Relaxed structures: In5GaP5As

One point defect at a time was put into In5GaP5As: P vacancy (site 3 of 5); P vacancy (site 4 of 5); P interstitial. The perfect cell has 24 atoms. Its lattice was held, and the atoms relaxed.

A neutral P vacancy (site 3 of 5) in In5GaP5As (Pmm2), 24-atom cell, relaxed in r2SCAN (VASP):
23
Lattice="4.1417 4.1405 0 4.1417 -4.1405 0 -4.1417 0 -17.632" pbc="T T T"
P -0.003 -2.19 -16.325
P -0.003 1.905 -16.332
In 2.073 -2.143 -14.811
In 2.063 1.998 -14.811
P -2.087 -0.056 -13.291
P 2.082 -0.056 -13.292
In -0.002 0.021 -11.799
In 4.139 0.008 -11.75
P -0.002 -2.013 -10.261
P -0.003 2.076 -10.247
In 2.058 -1.986 -8.729
In 2.078 2.155 -8.73
As 2.338 0.103 -7.071
As 5.939 0.102 -7.069
In -0.002 0.563 -6.138
In 4.139 0.68 -4.879
P 4.136 -1.944 -4.23
Ga 2.105 -2.345 -3.072
Ga 2.025 1.793 -3.075
P 2.014 -0.254 -1.757
P 6.26 -0.254 -1.758
In 4.138 -0.172 -0.266
In 4.137 3.994 -0.171

A neutral P vacancy (site 3 of 5) in In5GaP5As (Pmm2), 24-atom cell, relaxed in PBEsol (VASP):
23
Lattice="4.1263 4.1267 0 4.1263 -4.1267 0 -4.1263 0 -17.5479" pbc="T T T"
P -0.001 -2.179 -16.253
P -0.001 1.896 -16.261
In 2.068 -2.138 -14.743
In 2.057 1.988 -14.743
P -2.083 -0.06 -13.228
P 2.077 -0.06 -13.227
In -0.004 0.013 -11.744
In 4.124 0.002 -11.683
P -0.005 -2.01 -10.203
P -0.006 2.058 -10.191
In 2.05 -1.996 -8.675
In 2.065 2.129 -8.676
As 2.359 0.086 -7.014
As 5.884 0.087 -7.015
In -0.006 0.562 -6.128
In 4.125 0.72 -4.824
P 4.123 -1.908 -4.236
Ga 2.105 -2.33 -3.07
Ga 2.016 1.797 -3.073
P 2.006 -0.248 -1.762
P 6.24 -0.249 -1.762
In 4.123 -0.169 -0.278
In 4.123 3.984 -0.173

A neutral P vacancy (site 4 of 5) in In5GaP5As (Pmm2), 24-atom cell, spin-polarized, relaxed in r2SCAN (VASP):
23
Lattice="4.1417 4.1405 0 4.1417 -4.1405 0 -4.1417 0 -17.632" pbc="T T T"
P -0.054 -2.301 -16.374
P 0.024 1.839 -16.374
In 2.056 -2.245 -14.891
In 2.056 1.976 -14.826
P 2.056 -0.134 -13.358
P -2.086 -0.105 -13.308
In 0.002 -0.058 -11.825
In 4.11 -0.058 -11.825
P -0.018 -2.114 -10.299
P -0.012 2.027 -10.299
In 2.056 -2.05 -8.794
In 2.056 2.082 -8.786
As 2.056 0.03 -7.154
As 6.197 0.038 -7.171
In -0.028 0.137 -5.555
In 4.14 0.137 -5.555
P 4.192 -1.932 -3.989
P 4.061 2.209 -3.989
Ga 2.056 -1.462 -3.168
Ga 2.056 2.429 -2.359
P 2.056 0.128 -1.517
In 4.31 -0.257 -0.279
In 3.943 3.884 -0.279

A neutral P vacancy (site 4 of 5) in In5GaP5As (Pmm2), 24-atom cell, spin-polarized, relaxed in PBEsol (VASP):
23
Lattice="4.1263 4.1267 0 4.1263 -4.1267 0 -4.1263 0 -17.5479" pbc="T T T"
P -0.065 -2.322 -16.324
P 0.035 1.804 -16.324
In 2.048 -2.26 -14.855
In 2.048 1.963 -14.766
P 2.048 -0.152 -13.32
P -2.078 -0.112 -13.253
In 0.008 -0.065 -11.778
In 4.088 -0.065 -11.778
P -0.022 -2.113 -10.253
P -0.008 2.014 -10.253
In 2.048 -2.043 -8.756
In 2.048 2.076 -8.733
As 2.048 0.026 -7.108
As 6.175 0.048 -7.119
In -0.024 0.147 -5.502
In 4.121 0.147 -5.502
P 4.2 -1.914 -3.935
P 4.023 2.213 -3.935
Ga 2.048 -1.414 -3.158
Ga 2.048 2.478 -2.278
P 2.048 0.171 -1.498
In 4.305 -0.284 -0.312
In 3.918 3.842 -0.312

A neutral P interstitial in In5GaP5As (Pmm2), 24-atom cell, relaxed in r2SCAN (VASP):
25
Lattice="4.1417 4.1405 0 4.1417 -4.1405 0 -4.1417 0 -17.632" pbc="T T T"
In 0.017 -0.041 -17.541
P -0.009 -2.156 -16.198
P 0.01 2.076 -16.187
In 2.071 -2.097 -14.723
In 2.076 2.039 -14.695
P -2.029 -0.021 -13.258
P 2.077 -0.04 -13.259
In 0.03 -0.031 -11.754
In 4.166 -0.044 -11.809
P 0.01 -2.131 -10.335
P 0.057 2.056 -10.316
In 2.094 -2.136 -8.898
In 2.116 2.065 -8.806
As 2.038 -0.078 -7.316
As 6.504 0.009 -7.251
In 4.267 -0.117 -6.015
In 0.222 -0.104 -5.389
P 3.662 1.806 -4.349
P 4.213 -1.927 -4.158
P 2.444 -0.824 -3.434
Ga 5.399 1.495 -2.91
Ga 1.949 2.182 -2.79
P 6.162 -0.072 -1.459
P 2.179 0.211 -1.519
In 0.046 -0.051 -0.099

A neutral P interstitial in In5GaP5As (Pmm2), 24-atom cell, relaxed in PBEsol (VASP):
25
Lattice="4.1263 4.1267 0 4.1263 -4.1267 0 -4.1263 0 -17.5479" pbc="T T T"
In 0.035 -0.056 -17.45
P 0.001 -2.175 -16.13
P 0.009 2.057 -16.106
In 2.062 -2.092 -14.65
In 2.076 2.023 -14.632
P -2.01 -0.03 -13.201
P 2.07 -0.043 -13.193
In 4.161 -0.054 -11.763
In 0.032 -0.032 -11.69
P 0.004 -2.134 -10.291
P 0.055 2.05 -10.26
In 2.076 -2.12 -8.859
In 2.109 2.051 -8.759
As 2.01 -0.078 -7.26
As 6.517 0.013 -7.224
In 4.271 -0.135 -6.017
In 0.205 -0.108 -5.319
P 3.607 1.768 -4.344
P 4.184 -1.906 -4.128
P 2.408 -0.774 -3.46
Ga 5.345 1.529 -2.881
Ga 1.932 2.206 -2.753
P 2.192 0.216 -1.518
P 6.157 -0.033 -1.444
In 0.072 -0.08 -0.111
